Computed properties of LuAgV4O12 (P-1)

The starting structure is that of CaV2O6 (C2/m), with Ca replaced by equal parts of Ag and Lu in one ordered arrangement.

Our DFT code relaxed the cell in PBEsol, with our DFT code's soft PAW datasets, plane waves to 420 eV, Gaussian smearing of 0.02 eV. That geometry also served for the hybrid PBE0 (our DFT code) and local-orbital PBEsol+U (SIESTA; U = 3.5 eV on V 3d).

Computing times, on virtual CPUs of a shared Intel Xeon (Granite Rapids) server
Method | k-points | One run
PBEsol (our DFT code) | 5×3×4 | 3.5 min on 1 CPU
PBEsol+U (SIESTA) | 5×3×4 | not given
r2SCAN+D3(BJ) (our DFT code) | 5×3×4 | 2.2 min on 1 CPU
PBE0 (our DFT code) | 3×2×2 | 4.6 min on 2 CPUs
One run is the wall time to compute the 18-atom cell from scratch, at fixed geometry with those k-points, plus any analysis of its bands, orbitals and charges, which differs between methods.

The crystal is triclinic, P-1 (No. 2), with a = 5.565 Å, b = 7.095 Å, c = 7.154 Å, α = 89.7°, β = 70.6°, γ = 81.9°. Its sites are O 2i (0.443, 0.608, 0.390), 2i (1/2, 0.402, 0.125), 2i (0.240, 0.854, 0.164), 2i (0.241, 0.228, 0.930), 2i (0.762, 0.150, 0.282), 2i (0.246, 0.219, 0.455); V 2i (0.490, 0.678, 0.128), 2i (0.502, 0.320, 0.377); Ag 1b (0, 0, 1/2); Lu 1a (0, 0, 0). Lu has 6 O at 2.19 to 2.21 Å; V has 5 O at 1.62 to 2.02 Å; Ag has 6 O at 2.17 to 2.50 Å.

Band gap (eV): PBEsol gives 1.45, PBE0 gives 3.44, PBEsol+U gives 1.71
Formation energy (eV/atom): PBEsol gives −2.383
Volume per atom (Å³): PBEsol gives 14.63
Bulk modulus (GPa): PBEsol gives 35
Shear modulus (GPa): PBEsol gives 23
Debye temperature from elasticity (K): PBEsol gives 311

In PBEsol the gap is nearly direct; the valence edge is mainly Ag d and O p; the conduction edge is mainly V d. The machine-learned potential MACE-MPA-0 disagrees on the bulk modulus, giving 76 GPa.

At 0 K, PBEsol finds no imaginary vibration at the zone centre.